Relaxed structures: Ti3Cu4

In Ti3Cu4, every Cu atom was replaced by Ni, Ir or Pt. Each began in the structure of Ti3Cu4, and the atoms and the lattice relaxed within its symmetry.

Ti3Ni4 (I4/mmm), relaxed in PBEsol (VASP):
{"group": "I4/mmm", "cell": {"a": 3.051, "c": 19.038}, "sites": [["Ni", "4e", 0, 0, 0.1397], ["Ni", "4e", 0, 0, 0.4328], ["Ti", "2a", 0, 0, 0], ["Ti", "4e", 0, 0, 0.2978]]}

Ti3Ir4 (I4/mmm), unstable to distortion according to a learned potential, relaxed in PBEsol (VASP):
{"group": "I4/mmm", "cell": {"a": 3.039, "c": 22.28}, "sites": [["Ir", "4e", 0, 0, 0.1524], ["Ir", "4e", 0, 0, 0.4346], ["Ti", "2a", 0, 0, 0], ["Ti", "4e", 0, 0, 0.2876]]}

Ti3Pt4 (I4/mmm), held on the lattice of Ti3Cu4, relaxed in r2SCAN (VASP):
{"group": "I4/mmm", "cell": {"a": 3.117, "c": 19.815}, "sites": [["Pt", "4e", 0, 0, 0.1511], ["Pt", "4e", 0, 0, 0.4322], ["Ti", "2a", 0, 0, 0], ["Ti", "4e", 0, 0, 0.2907]]}

Ti3Pt4 (I4/mmm), held on the lattice of Ti3Cu4, relaxed in PBEsol (VASP):
{"group": "I4/mmm", "cell": {"a": 3.1, "c": 19.62}, "sites": [["Pt", "4e", 0, 0, 0.1507], ["Pt", "4e", 0, 0, 0.432], ["Ti", "2a", 0, 0, 0], ["Ti", "4e", 0, 0, 0.29]]}
